Relaxed structures: Co2FeAl

In Co2FeAl, one Fe atom in 8 was replaced by Li, Ge or Ag. All runs used one cell of 32 atoms, in which the atoms and the lattice relaxed.

Li substituting for Fe in Co2FeAl (Fm-3m), 1 in 8, spin-polarized, relaxed in r2SCAN:
{"group": "Fm-3m", "cell": {"a": 11.3}, "sites": [["Al", "8c", 0.25, 0.25, 0.25], ["Al", "24e", 0, 0, 0.2475], ["Co", "32f", 0.1247, 0.1247, 0.3753], ["Co", "32f", 0.1272, 0.1272, 0.1272], ["Fe", "4b", 0, 0, 0.5], ["Fe", "24d", 0, 0.25, 0.25], ["Li", "4a", 0, 0, 0]]}

Li substituting for Fe in Co2FeAl (Fm-3m), 1 in 8, spin-polarized, relaxed in PBEsol:
{"group": "Fm-3m", "cell": {"a": 11.227}, "sites": [["Al", "8c", 0.25, 0.25, 0.25], ["Al", "24e", 0, 0, 0.2474], ["Co", "32f", 0.1246, 0.1246, 0.3754], ["Co", "32f", 0.1274, 0.1274, 0.1274], ["Fe", "4b", 0, 0, 0.5], ["Fe", "24d", 0, 0.25, 0.25], ["Li", "4a", 0, 0, 0]]}

Li substituting for Fe in Co2FeAl (Fm-3m), 1 in 8, spin-polarized, relaxed in HSE06 (doubtful):
{"group": "Fm-3m", "cell": {"a": 11.529}, "sites": [["Al", "8c", 0.25, 0.25, 0.25], ["Al", "24e", 0, 0, 0.2594], ["Co", "32f", 0.1243, 0.1243, 0.1243], ["Co", "32f", 0.1258, 0.1258, 0.3742], ["Fe", "4b", 0, 0, 0.5], ["Fe", "24d", 0, 0.25, 0.25], ["Li", "4a", 0, 0, 0]]}

Li substituting for Fe in Co2FeAl (Fm-3m), 1 in 8, spin-polarized, relaxed in HISS (doubtful):
{"group": "Fm-3m", "cell": {"a": 11.633}, "sites": [["Al", "8c", 0.25, 0.25, 0.25], ["Al", "24e", 0, 0, 0.2576], ["Co", "32f", 0.1252, 0.1252, 0.3748], ["Co", "32f", 0.1275, 0.1275, 0.1275], ["Fe", "4b", 0, 0, 0.5], ["Fe", "24d", 0, 0.25, 0.25], ["Li", "4a", 0, 0, 0]]}

Ge substituting for Fe in Co2FeAl (Fm-3m), 1 in 8, spin-polarized, relaxed in r2SCAN:
{"group": "Fm-3m", "cell": {"a": 11.325}, "sites": [["Al", "8c", 0.25, 0.25, 0.25], ["Al", "24e", 0, 0, 0.2517], ["Co", "32f", 0.1252, 0.1252, 0.3748], ["Co", "32f", 0.1252, 0.1252, 0.1252], ["Fe", "4b", 0, 0, 0.5], ["Fe", "24d", 0, 0.25, 0.25], ["Ge", "4a", 0, 0, 0]]}

Ge substituting for Fe in Co2FeAl (Fm-3m), 1 in 8, spin-polarized, relaxed in PBEsol:
{"group": "Fm-3m", "cell": {"a": 11.269}, "sites": [["Al", "8c", 0.25, 0.25, 0.25], ["Al", "24e", 0, 0, 0.2525], ["Co", "32f", 0.1251, 0.1251, 0.1251], ["Co", "32f", 0.1252, 0.1252, 0.3748], ["Fe", "4b", 0, 0, 0.5], ["Fe", "24d", 0, 0.25, 0.25], ["Ge", "4a", 0, 0, 0]]}

Ge substituting for Fe in Co2FeAl (Fm-3m), 1 in 8, spin-polarized, relaxed in HSE06:
{"group": "Fm-3m", "cell": {"a": 11.43}, "sites": [["Al", "8c", 0.25, 0.25, 0.25], ["Al", "24e", 0, 0, 0.2543], ["Co", "32f", 0.1251, 0.1251, 0.3749], ["Co", "32f", 0.1253, 0.1253, 0.1253], ["Fe", "4b", 0, 0, 0.5], ["Fe", "24d", 0, 0.25, 0.25], ["Ge", "4a", 0, 0, 0]]}

Ag substituting for Fe in Co2FeAl (Fm-3m), 1 in 8, spin-polarized, relaxed in r2SCAN:
{"group": "Fm-3m", "cell": {"a": 11.394}, "sites": [["Ag", "4a", 0, 0, 0], ["Al", "8c", 0.25, 0.25, 0.25], ["Al", "24e", 0, 0, 0.2529], ["Co", "32f", 0.1251, 0.1251, 0.3749], ["Co", "32f", 0.1272, 0.1272, 0.1272], ["Fe", "4b", 0, 0, 0.5], ["Fe", "24d", 0, 0.25, 0.25]]}

Ag substituting for Fe in Co2FeAl (Fm-3m), 1 in 8, spin-polarized, relaxed in PBEsol:
{"group": "Fm-3m", "cell": {"a": 11.299}, "sites": [["Ag", "4a", 0, 0, 0], ["Al", "8c", 0.25, 0.25, 0.25], ["Al", "24e", 0, 0, 0.2493], ["Co", "32f", 0.1246, 0.1246, 0.3754], ["Co", "32f", 0.1298, 0.1298, 0.1298], ["Fe", "4b", 0, 0, 0.5], ["Fe", "24d", 0, 0.25, 0.25]]}

Ag substituting for Fe in Co2FeAl (Fm-3m), 1 in 8, spin-polarized, relaxed in HSE06:
{"group": "Fm-3m", "cell": {"a": 11.466}, "sites": [["Ag", "4a", 0, 0, 0], ["Al", "8c", 0.25, 0.25, 0.25], ["Al", "24e", 0, 0, 0.2541], ["Co", "32f", 0.125, 0.125, 0.375], ["Co", "32f", 0.1274, 0.1274, 0.1274], ["Fe", "4b", 0, 0, 0.5], ["Fe", "24d", 0, 0.25, 0.25]]}
